Relaxed structures: Ga3AlSb4

One point defect at a time was put into Ga3AlSb4: Al vacancy; Ga vacancy (site 1 of 2); Ga vacancy (site 2 of 2). The perfect cell has 32 atoms. Its lattice was held, and the atoms relaxed.

Ga3AlSb4 (Pmm2), relaxed in LDA (VASP):
{"group": "Pmm2", "cell": {"a": 4.304, "b": 8.609, "c": 6.056}, "sites": [["Al", "1b", 0, 0.5, 0.9994], ["Ga", "1a", 0, 0, 0.0006], ["Ga", "2h", 0.5, 0.2483, 0.5], ["Sb", "1c", 0.5, 0, 0.7518], ["Sb", "1d", 0.5, 0.5, 0.7458], ["Sb", "2g", 0, 0.2482, 0.2512]]}

A neutral Al vacancy in Ga3AlSb4 (Pmm2), 32-atom cell, relaxed in LDA (VASP):
{"group": "Fmm2", "cell": {"a": 17.215, "b": 17.218, "c": 12.111}, "sites": [["Al", "4a", 0, 0, 0.2503], ["Al", "8d", 0.2429, 0, 0.7549], ["Ga", "8b", 0.25, 0.25, 0.2501], ["Ga", "8c", 0, 0.2434, 0.7447], ["Ga", "16e", 0.1194, 0.1254, 0.5053], ["Ga", "16e", 0.1246, 0.1202, 0.9947], ["Sb", "8c", 0, 0.107, 0.6418], ["Sb", "8c", 0, 0.128, 0.1234], ["Sb", "8d", 0.1046, 0, 0.8598], ["Sb", "8d", 0.1273, 0, 0.378], ["Sb", "16e", 0.1234, 0.2495, 0.8756], ["Sb", "16e", 0.2495, 0.1246, 0.6229]]}

A neutral Ga vacancy (site 1 of 2) in Ga3AlSb4 (Pmm2), 32-atom cell, relaxed in LDA (VASP):
{"group": "Fmm2", "cell": {"a": 17.215, "b": 17.218, "c": 12.111}, "sites": [["Al", "8b", 0.25, 0.25, 0.0003], ["Al", "8c", 0, 0.2444, 0.9951], ["Ga", "4a", 0, 0, 0.4999], ["Ga", "8d", 0.2449, 0, 0.0048], ["Ga", "16e", 0.1196, 0.1239, 0.7562], ["Ga", "16e", 0.1247, 0.1187, 0.2439], ["Sb", "8c", 0, 0.1054, 0.8928], ["Sb", "8c", 0, 0.1252, 0.3725], ["Sb", "8d", 0.1077, 0, 0.1055], ["Sb", "8d", 0.1262, 0, 0.6262], ["Sb", "16e", 0.1234, 0.2499, 0.1286], ["Sb", "16e", 0.25, 0.1225, 0.8729]]}

A neutral Ga vacancy (site 2 of 2) in Ga3AlSb4 (Pmm2), 32-atom cell, relaxed in LDA (VASP):
31
Lattice="-8.6073 0 -6.0557 8.6073 0 -6.0557 0 -8.6088 -6.0557" pbc="T T T"
Ga -2.154 -6.471 -15.142
Sb 0.029 -6.494 -13.617
Sb 4.274 -6.494 -13.617
Al 0.011 -4.213 -12.215
Al -4.397 -4.296 -12.002
Sb -2.128 -4.277 -10.595
Sb 2.152 -4.305 -10.62
Sb -2.131 -0.033 -10.623
Sb -6.455 -4.047 -10.295
Ga -6.455 -6.427 -9.156
Ga -2.15 -6.471 -9.086
Ga 2.152 -6.518 -9.146
Ga 2.152 -2.144 -9.086
Ga -2.198 -2.144 -9.012
Ga 6.502 -2.144 -9.012
Sb -4.565 -2.12 -7.847
Sb 0.027 -6.447 -7.556
Sb 4.277 -6.447 -7.556
Sb 0.007 -2.14 -7.532
Sb 4.296 -2.14 -7.532
Al -4.315 -4.213 -6.159
Ga -4.312 -0.083 -6.157
Ga 0.082 -0.011 -5.961
Ga 4.222 -0.011 -5.961
Al 0.093 -4.296 -5.946
Sb -6.455 -0.01 -4.595
Sb -2.173 -0.033 -4.567
Sb -2.176 -4.277 -4.539
Sb 2.152 -0.262 -4.287
Sb 0.261 -2.12 -1.792
Ga 0.009 -0.083 -0.101
